Relaxed structures: Cu3SbSe4

In Cu3SbSe4, one Cu atom in 12 (site 1 of 2) was replaced by Li, As or Ag. All runs used one cell of 32 atoms, in which the atoms and the lattice relaxed.

Cu3SbSe4 (I-42m), relaxed in r2SCAN+SOC:
{"group": "I-42m", "cell": {"a": 5.663, "c": 11.3}, "sites": [["Cu", "2a", 0, 0, 0], ["Cu", "4d", 0, 0.5, 0.25], ["Sb", "2b", 0, 0, 0.5], ["Se", "8i", 0.2337, 0.2337, 0.1337]]}

Li substituting for Cu (site 1 of 2) in Cu3SbSe4 (I-42m), 1 in 12, relaxed in r2SCAN:
{"group": "I-4m2", "cell": {"a": 8.035, "c": 22.618}, "sites": [["Cu", "2b", 0, 0, 0.5], ["Cu", "2c", 0, 0.5, 0.25], ["Cu", "2d", 0, 0.5, 0.75], ["Cu", "16j", 0.2463, 0.2476, 0.6257], ["Li", "2a", 0, 0, 0], ["Sb", "4e", 0, 0, 0.2482], ["Sb", "4f", 0, 0.5, 0.0007], ["Se", "8i", 0, 0.2337, 0.5665], ["Se", "8i", 0, 0.2458, 0.0695], ["Se", "8i", 0, 0.2621, 0.3152], ["Se", "8i", 0, 0.267, 0.8174]]}

Li substituting for Cu (site 1 of 2) in Cu3SbSe4 (I-42m), 1 in 12, relaxed in PBEsol:
{"group": "I-4m2", "cell": {"a": 7.977, "c": 22.451}, "sites": [["Cu", "2b", 0, 0, 0.5], ["Cu", "2c", 0, 0.5, 0.25], ["Cu", "2d", 0, 0.5, 0.75], ["Cu", "16j", 0.2462, 0.2468, 0.6258], ["Li", "2a", 0, 0, 0], ["Sb", "4e", 0, 0, 0.2471], ["Sb", "4f", 0, 0.5, 0.0005], ["Se", "8i", 0, 0.2281, 0.5675], ["Se", "8i", 0, 0.2427, 0.0707], ["Se", "8i", 0, 0.2651, 0.3155], ["Se", "8i", 0, 0.273, 0.8186]]}

As substituting for Cu (site 1 of 2) in Cu3SbSe4 (I-42m), 1 in 12, relaxed in r2SCAN:
{"group": "I-4m2", "cell": {"a": 8.086, "c": 22.871}, "sites": [["As", "2a", 0, 0, 0], ["Cu", "2b", 0, 0, 0.5], ["Cu", "2c", 0, 0.5, 0.25], ["Cu", "2d", 0, 0.5, 0.75], ["Cu", "16j", 0.2419, 0.249, 0.6283], ["Sb", "4e", 0, 0, 0.25], ["Sb", "4f", 0, 0.5, 0.5032], ["Se", "8i", 0, 0.228, 0.5685], ["Se", "8i", 0, 0.2436, 0.0756], ["Se", "8i", 0, 0.2677, 0.8156], ["Se", "8i", 0, 0.2685, 0.3157]]}

As substituting for Cu (site 1 of 2) in Cu3SbSe4 (I-42m), 1 in 12, relaxed in PBEsol:
{"group": "I-4m2", "cell": {"a": 8.013, "c": 22.726}, "sites": [["As", "2a", 0, 0, 0], ["Cu", "2b", 0, 0, 0.5], ["Cu", "2c", 0, 0.5, 0.25], ["Cu", "2d", 0, 0.5, 0.75], ["Cu", "16j", 0.2417, 0.249, 0.6283], ["Sb", "4e", 0, 0, 0.2506], ["Sb", "4f", 0, 0.5, 0.5031], ["Se", "8i", 0, 0.2244, 0.5692], ["Se", "8i", 0, 0.2416, 0.0765], ["Se", "8i", 0, 0.2704, 0.8161], ["Se", "8i", 0, 0.2731, 0.3166]]}

Ag substituting for Cu (site 1 of 2) in Cu3SbSe4 (I-42m), 1 in 12, relaxed in r2SCAN:
{"group": "I-4m2", "cell": {"a": 8.064, "c": 22.651}, "sites": [["Ag", "2a", 0, 0, 0], ["Cu", "2b", 0, 0, 0.5], ["Cu", "2c", 0, 0.5, 0.25], ["Cu", "2d", 0, 0.5, 0.75], ["Cu", "16j", 0.2434, 0.247, 0.6265], ["Sb", "4e", 0, 0, 0.2471], ["Sb", "4f", 0, 0.5, 0.001], ["Se", "8i", 0, 0.2326, 0.5662], ["Se", "8i", 0, 0.2517, 0.0725], ["Se", "8i", 0, 0.2605, 0.3145], ["Se", "8i", 0, 0.2685, 0.8177]]}

Ag substituting for Cu (site 1 of 2) in Cu3SbSe4 (I-42m), 1 in 12, relaxed in PBEsol:
{"group": "I-4m2", "cell": {"a": 8.0, "c": 22.482}, "sites": [["Ag", "2a", 0, 0, 0], ["Cu", "2b", 0, 0, 0.5], ["Cu", "2c", 0, 0.5, 0.25], ["Cu", "2d", 0, 0.5, 0.75], ["Cu", "16j", 0.2441, 0.2462, 0.6266], ["Sb", "4e", 0, 0, 0.2461], ["Sb", "4f", 0, 0.5, 0.5001], ["Se", "8i", 0, 0.2262, 0.5674], ["Se", "8i", 0, 0.2481, 0.0729], ["Se", "8i", 0, 0.2639, 0.3148], ["Se", "8i", 0, 0.2744, 0.8189]]}

Ag substituting for Cu (site 1 of 2) in Cu3SbSe4 (I-42m), 1 in 12, relaxed in r2SCAN+SOC:
{"group": "I-4m2", "cell": {"a": 8.065, "c": 22.654}, "sites": [["Ag", "2a", 0, 0, 0], ["Cu", "2b", 0, 0, 0.5], ["Cu", "2c", 0, 0.5, 0.25], ["Cu", "2d", 0, 0.5, 0.75], ["Cu", "16j", 0.2434, 0.2469, 0.6265], ["Sb", "4e", 0, 0, 0.247], ["Sb", "4f", 0, 0.5, 0.0009], ["Se", "8i", 0, 0.2321, 0.5663], ["Se", "8i", 0, 0.2515, 0.0725], ["Se", "8i", 0, 0.2607, 0.3145], ["Se", "8i", 0, 0.269, 0.8178]]}
